Hexagonal La3CuTiSe7 from first principles

This crystal was built from La3CuSnSe7 (P63) by replacing Sn by Ti.

We optimised the atoms and lattice with plane-wave r2SCAN in VASP, keeping the symmetry. We then ran the hybrid HSE06 (VASP) on the result. For comparison we relaxed it with PBEsol (VASP) and the machine-learned potential PET-OMat-S.

Computing times, on virtual CPUs of a shared Intel Xeon server
Method | k-points | One run
r2SCAN (VASP) | 2×2×4 | 5.1 min on 16 CPUs
PBEsol (VASP) | 2×2×4 | 4.2 min on 6 CPUs
LAK (VASP) | 2×2×4 | 11 min on 8 CPUs
r2SCANh (VASP) | 1×1×2 | 6.3 min on 6 CPUs
HSE06 (VASP) | 1×1×2 | 5.7 min on 6 CPUs
PET-OMat-S | n/a | under 1 s on 1 CPU
One run is the wall time to compute the 24-atom cell from scratch, at fixed geometry with those k-points, plus any analysis of its bands, orbitals and charges, which differs between methods.

data_La3CuTiSe7
_symmetry_space_group_name_H-M 'P63'
_symmetry_Int_Tables_number 173
_cell_length_a 10.78
_cell_length_b 10.78
_cell_length_c 6.209
_cell_angle_alpha 90
_cell_angle_beta 90
_cell_angle_gamma 120
loop_
_atom_site_label
_atom_site_fract_x
_atom_site_fract_y
_atom_site_fract_z
Cu1 0 0 0.0272
Se1 0.6667 0.3333 0.2955
Se2 0.0992 0.5197 0.2697
Se3 0.2506 0.0913 0.0177
Ti1 0.3333 0.6667 0.4141
La1 0.2263 0.3566 0.0012

Ti has 4 Se at 2.37 to 2.38 Å.

At 0 K, PET-OMat-S finds no imaginary vibration in a supercell of 48 atoms.

Property | Method and value
Band gap (eV) | r2SCAN gives 1.63, HSE06 gives 2.31, PBEsol gives 1.35
Formation energy (eV/atom) | r2SCAN gives −1.839, PBEsol gives −1.574, PET-OMat-S gives −1.582
Volume per atom (Å³) | r2SCAN gives 26.04, PBEsol gives 24.80, PET-OMat-S gives 26.11
Bulk modulus (GPa) | PET-OMat-S gives 50

In r2SCAN the gap is nearly direct; the valence edge is mainly Se p and Cu d; the conduction edge is mainly Ti d.